Orthorhombic CsRbPb2I6 from first principles

This crystal was modelled from CsPbBr3 (Pnma) by replacing 50% of the Cs by Rb in an ordered pattern, then replacing Br by I.

Structure relaxed by PBEsol in our DFT code. Also run on that structure: the hybrid HSE06 (our DFT code). Relaxed separately: the machine-learned potential PET-OMat-S+D3(BJ).

Computing times, on virtual CPUs of a shared AMD EPYC server
Method | k-points | One run
PBEsol (our DFT code) | 2×5×1 | 98 s on 2 CPUs
r2SCAN (our DFT code) | 2×5×1 | 74 s on 2 CPUs
rMS-RPBEl (VASP) | 2×5×1 | not given
HSE06 (our DFT code) | 1×3×1 | 72 s on 2 CPUs
DSH (our DFT code) | 1×3×1 | 1.8 min on 2 CPUs
PET-OMat-S+D3(BJ) | n/a | under 1 s on 1 CPU
One run is the wall time to compute the 20-atom cell from scratch, at fixed geometry with those k-points, plus any analysis of its bands, orbitals and charges, which differs between methods. One run of DSH (our DFT code) leaves out the run for its permittivity.

Spin-orbit coupling is left out of the properties listed below, though the crystal holds I and Pb. The formation energy's elemental references include the I2 molecule.

{"space_group": "Pmn21 (No. 31)", "abc_angstrom": [4.744, 10.344, 17.451], "angles": [90, 90, 90], "sites": [["I", "2a", 0, 0.9611, 0.2196], ["I", "2a", 0, 0.4428, 0.2841], ["I", "2a", 0, 0.0876, 0.4945], ["I", "2a", 0, 0.5969, 0.0015], ["I", "2a", 0, 0.2219, 0.8866], ["I", "2a", 0, 0.7156, 0.6132], ["Rb", "2a", 0, 0.8271, 0.8272], ["Cs", "2a", 0, 0.3266, 0.6734], ["Pb", "2a", 0, 0.0907, 0.0603], ["Pb", "2a", 0, 0.5835, 0.4395]]}

Property | Method and value
Band gap (eV) | PBEsol gives 2.35, HSE06 gives 3.14
Formation energy (eV/atom) | PBEsol gives −1.195, PET-OMat-S+D3(BJ) gives −1.312
Volume per atom (Å³) | PBEsol gives 42.81, PET-OMat-S+D3(BJ) gives 43.38
Bulk modulus (GPa) | PBEsol gives 13, PET-OMat-S+D3(BJ) gives 14

In PBEsol the gap is nearly direct; the valence edge is mainly I p; the conduction edge is mainly Pb p. rMS-RPBEl in the program VASP disagrees on the volume per atom, giving 52.07 Å³.

At 0 K, PBEsol finds a vibration that is very soft or unstable, though r2SCAN in our DFT code finds no imaginary vibration at the zone centre.